Relaxed structures: WFe

A uniaxial stress strained WFe along [001]. Positive strain is tensile. Indices refer to the conventional cell of the ordered crystal (Cmmm). On the cubic axes of the simpler crystal in which Fe and W aren't told apart, [001] is of the type <110>. The atoms and the rest of the lattice relaxed, so that the only stress is the imposed one.

WFe (Cmmm), -2% uniaxial strain along [001], spin-polarized, relaxed in PBEsol (VASP):
{"group": "Cmmm", "cell": {"a": 3.164, "b": 4.187, "c": 3.998}, "sites": [["Fe", "2a", 0, 0, 0], ["W", "2c", 0, 0.5, 0.5]]}

WFe (Cmmm), -1% uniaxial strain along [001], spin-polarized, relaxed in PBEsol (VASP):
{"group": "Cmmm", "cell": {"a": 3.147, "b": 4.185, "c": 4.039}, "sites": [["Fe", "2a", 0, 0, 0], ["W", "2c", 0, 0.5, 0.5]]}

WFe (Cmmm), +1% uniaxial strain along [001], spin-polarized, relaxed in PBEsol (VASP):
{"group": "Cmmm", "cell": {"a": 3.115, "b": 4.183, "c": 4.121}, "sites": [["Fe", "2a", 0, 0, 0], ["W", "2c", 0, 0.5, 0.5]]}

WFe (Cmmm), +2% uniaxial strain along [001], spin-polarized, relaxed in PBEsol (VASP):
{"group": "Cmmm", "cell": {"a": 3.099, "b": 4.184, "c": 4.161}, "sites": [["Fe", "2a", 0, 0, 0], ["W", "2c", 0, 0.5, 0.5]]}

WFe (Cmmm), +2% uniaxial strain along [001], other dimensions held, spin-polarized, relaxed in PBEsol (VASP):
{"group": "Cmmm", "cell": {"a": 3.131, "b": 4.183, "c": 4.161}, "sites": [["Fe", "2a", 0, 0, 0], ["W", "2c", 0, 0.5, 0.5]]}
